Mo6GaP (Pm-3)

Mo6GaP was modelled from Mo6GaSb (Pm-3; itself made from Mo3Si by substitution) by replacing Sb by P.

How was it computed?
Quantum ESPRESSO relaxed the cell in PBE, with GBRV 1.5 ultrasoft PBE pseudopotentials, cutoffs of 50 Ry for the orbitals and 400 Ry for the density, and Gaussian smearing of 0.1 eV. A copy was also relaxed with the machine-learned potential PET-OMAD-S.

Computing times, on virtual CPUs of a shared server
Method | k-points | One run
PBE (Quantum ESPRESSO) | 7×7×7 | 2.3 min on 2 CPUs
r2SCAN (VASP) | 7×7×7 | not given
PET-OMAD-S | n/a | under 1 s on 1 CPU
One run is the wall time to compute the 8-atom cell from scratch, at fixed geometry with those k-points, plus any analysis of its bands, orbitals and charges, which differs between methods.

The density of states is a broadened average over interpolated bands, and can be 20% or more from the value at the Fermi level itself. The formation energy's elemental references include orthorhombic P.

What does the calculation predict?
Formation energy (eV/atom): PBE gives −0.188, PET-OMAD-S gives −0.243
Volume per atom (Å³): PBE gives 14.80, PET-OMAD-S gives 14.39
Bulk modulus (GPa): PET-OMAD-S gives 247
Density of states at E_F (states/eV per atom): PBE gives 0.44

It has no band gap in PBE, and the states at the Fermi level are mainly Mo d.

What is known of its stability?
At 0 K, PET-OMAD-S finds no imaginary vibration in a supercell of 64 atoms.

Where are the atoms?
The crystal is cubic (Pm-3). Its primitive cell in fractional coordinates:
a, b, c = 4.911, 4.911, 4.911 Å; α, β, γ = 90°, 90°, 90°
Ga 0.5 0.5 0.5
Mo 0 0.2472 0.5
Mo 0 0.7528 0.5
Mo 0.5 0 0.7528
Mo 0.5 0 0.2472
Mo 0.2472 0.5 0
Mo 0.7528 0.5 0
P 0 0 0